Relaxed structures: Cu2CdSnS2Te2

Hydrostatic pressure was applied to Cu2CdSnS2Te2. The atoms and the lattice relaxed at each pressure.

Cu2CdSnS2Te2 (Fmm2), relaxed in r2SCAN+SOC (our DFT code):
{"group": "Fmm2", "cell": {"a": 8.348, "b": 8.372, "c": 11.661}, "sites": [["Cd", "4a", 0, 0, 0.2083], ["Cu", "8b", 0.25, 0.25, 0.0014], ["S", "8d", 0.2374, 0, 0.5899], ["Sn", "4a", 0, 0, 0.7202], ["Te", "8c", 0, 0.2475, 0.3707]]}

Cu2CdSnS2Te2 (Fmm2), relaxed in LDA (CP2K):
{"group": "Fmm2", "cell": {"a": 8.214, "b": 8.225, "c": 11.532}, "sites": [["Cd", "4a", 0, 0, 0.7906], ["Cu", "8b", 0.25, 0.25, 0.4981], ["S", "8c", 0, 0.2388, 0.4119], ["Sn", "4a", 0, 0, 0.2804], ["Te", "8d", 0.2478, 0, 0.6282]]}

Cu2CdSnS2Te2 (Fmm2), at 0.5 GPa, relaxed in r2SCAN (our DFT code):
{"group": "Fmm2", "cell": {"a": 8.33, "b": 8.353, "c": 11.613}, "sites": [["Cd", "4a", 0, 0, 0.2082], ["Cu", "8b", 0.25, 0.25, 0.0013], ["S", "8d", 0.2372, 0, 0.5898], ["Sn", "4a", 0, 0, 0.7203], ["Te", "8c", 0, 0.2475, 0.3708]]}

Cu2CdSnS2Te2 (Fmm2), at 0.5 GPa, relaxed in PBEsol (our DFT code):
{"group": "Fmm2", "cell": {"a": 8.246, "b": 8.256, "c": 11.558}, "sites": [["Cd", "4a", 0, 0, 0.7923], ["Cu", "8b", 0.25, 0.25, 0.4985], ["S", "8c", 0, 0.2397, 0.4118], ["Sn", "4a", 0, 0, 0.2797], ["Te", "8d", 0.2452, 0, 0.6275]]}

Cu2CdSnS2Te2 (Fmm2), at 0.5 GPa, relaxed in r2SCAN+SOC (our DFT code):
{"group": "Fmm2", "cell": {"a": 8.324, "b": 8.349, "c": 11.628}, "sites": [["Cd", "4a", 0, 0, 0.208], ["Cu", "8b", 0.25, 0.25, 0.0015], ["S", "8d", 0.2374, 0, 0.5897], ["Sn", "4a", 0, 0, 0.7204], ["Te", "8c", 0, 0.2472, 0.3708]]}

Cu2CdSnS2Te2 (Fmm2), at 1 GPa, relaxed in r2SCAN (our DFT code):
{"group": "Fmm2", "cell": {"a": 8.306, "b": 8.331, "c": 11.581}, "sites": [["Cd", "4a", 0, 0, 0.2078], ["Cu", "8b", 0.25, 0.25, 0.0015], ["S", "8d", 0.2372, 0, 0.5897], ["Sn", "4a", 0, 0, 0.7205], ["Te", "8c", 0, 0.2472, 0.3709]]}

Cu2CdSnS2Te2 (Fmm2), at 1 GPa, relaxed in PBEsol (our DFT code):
{"group": "Fmm2", "cell": {"a": 8.226, "b": 8.233, "c": 11.527}, "sites": [["Cd", "4a", 0, 0, 0.7926], ["Cu", "8b", 0.25, 0.25, 0.4983], ["S", "8c", 0, 0.2396, 0.4119], ["Sn", "4a", 0, 0, 0.2795], ["Te", "8d", 0.245, 0, 0.6275]]}

Cu2CdSnS2Te2 (Fmm2), at 1 GPa, relaxed in r2SCAN+SOC (our DFT code):
{"group": "Fmm2", "cell": {"a": 8.301, "b": 8.327, "c": 11.595}, "sites": [["Cd", "4a", 0, 0, 0.2076], ["Cu", "8b", 0.25, 0.25, 0.0017], ["S", "8d", 0.2374, 0, 0.5896], ["Sn", "4a", 0, 0, 0.7205], ["Te", "8c", 0, 0.2469, 0.3709]]}

Cu2CdSnS2Te2 (Fmm2), at 2 GPa, relaxed in r2SCAN (our DFT code):
{"group": "Fmm2", "cell": {"a": 8.263, "b": 8.29, "c": 11.519}, "sites": [["Cd", "4a", 0, 0, 0.2071], ["Cu", "8b", 0.25, 0.25, 0.0018], ["S", "8d", 0.2372, 0, 0.5894], ["Sn", "4a", 0, 0, 0.7208], ["Te", "8c", 0, 0.2466, 0.371]]}

Cu2CdSnS2Te2 (Fmm2), at 2 GPa, relaxed in PBEsol (our DFT code):
{"group": "Fmm2", "cell": {"a": 8.188, "b": 8.19, "c": 11.469}, "sites": [["Cd", "4a", 0, 0, 0.7933], ["Cu", "8b", 0.25, 0.25, 0.498], ["S", "8c", 0, 0.2395, 0.4121], ["Sn", "4a", 0, 0, 0.2792], ["Te", "8d", 0.2444, 0, 0.6275]]}

Cu2CdSnS2Te2 (Fmm2), at 2 GPa, relaxed in r2SCAN+SOC (our DFT code):
{"group": "Fmm2", "cell": {"a": 8.257, "b": 8.286, "c": 11.534}, "sites": [["Cd", "4a", 0, 0, 0.207], ["Cu", "8b", 0.25, 0.25, 0.002], ["S", "8d", 0.2373, 0, 0.5894], ["Sn", "4a", 0, 0, 0.7208], ["Te", "8c", 0, 0.2463, 0.371]]}

Cu2CdSnS2Te2 (Fmm2), at 2 GPa, relaxed in LDA (CP2K):
{"group": "Fmm2", "cell": {"a": 8.138, "b": 8.142, "c": 11.42}, "sites": [["Cd", "4a", 0, 0, 0.2083], ["Cu", "8b", 0.25, 0.25, 0.0025], ["S", "8d", 0.2386, 0, 0.5878], ["Sn", "4a", 0, 0, 0.7201], ["Te", "8c", 0, 0.2469, 0.3717]]}
